Monoclinic In2Al5GaN2As6 from first principles

This crystal was modelled from InGa3PAs3 (Pmm2; itself made from GaAs by substitution) by replacing P by N, then replacing 83.3% of the Ga by Al in an ordered pattern.

VASP relaxed the cell in PBE, with PBE PAW potentials (N, Al, Ga_d, As, In_d), a 520 eV cutoff, Gaussian smearing of 0.02 eV. That geometry also served for the hybrid PBEsol0 (VASP). A copy was also relaxed with the machine-learned potential PET-OMAD-S.

Computing times, on virtual CPUs of a shared server
Method | k-points | One run
PBE (VASP) | 4×4×4 | 3.9 min on 6 CPUs
PBEsol0 (VASP) | 2×2×2 | 10 min on 4 CPUs
PET-OMAD-S | n/a | 1.4 s on 1 CPU
One run is the wall time to compute the 16-atom cell from scratch, at fixed geometry with those k-points, plus any analysis of its bands, orbitals and charges, which differs between methods.

data_In2Al5GaN2As6
_symmetry_space_group_name_H-M 'Cm'
_symmetry_Int_Tables_number 8
_cell_length_a 10.998
_cell_length_b 7.916
_cell_length_c 7.798
_cell_angle_alpha 90
_cell_angle_beta 90.08
_cell_angle_gamma 90
loop_
_atom_site_label
_atom_site_fract_x
_atom_site_fract_y
_atom_site_fract_z
N1 0.6059 0 0.4966
N2 0.1043 0 0.4993
Al1 0.0158 0 0.7091
Ga1 0.5097 0 0.7155
Al2 0.0143 0 0.29
Al3 0.5137 0 0.2898
Al4 0.2603 0.2497 0.0006
As1 0.6278 0 0.0018
As2 0.127 0 0.9998
As3 0.3816 0.2534 0.7416
As4 0.3834 0.25 0.2583
In1 0.2154 0.2517 0.4985

Property | PBE | PBEsol0 | PET-OMAD-S
Band gap (eV) | 0.00 | 1.16 | n/a
Formation energy (eV/atom) | −0.364 | n/a | −0.358
Volume per atom (Å³) | 21.22 | n/a | 20.54
Bulk modulus (GPa) | n/a | n/a | 77

It has no band gap in PBE. The tight-binding model GFN1-xTB has no result, as it failed a test of convergence.

At 0 K, PET-OMAD-S finds no imaginary vibration in a supercell of 64 atoms. Its PBE energy of mixing from InGa3NAs3 and InAl3NAs3 in the Pmm2 structure is +10 meV/atom.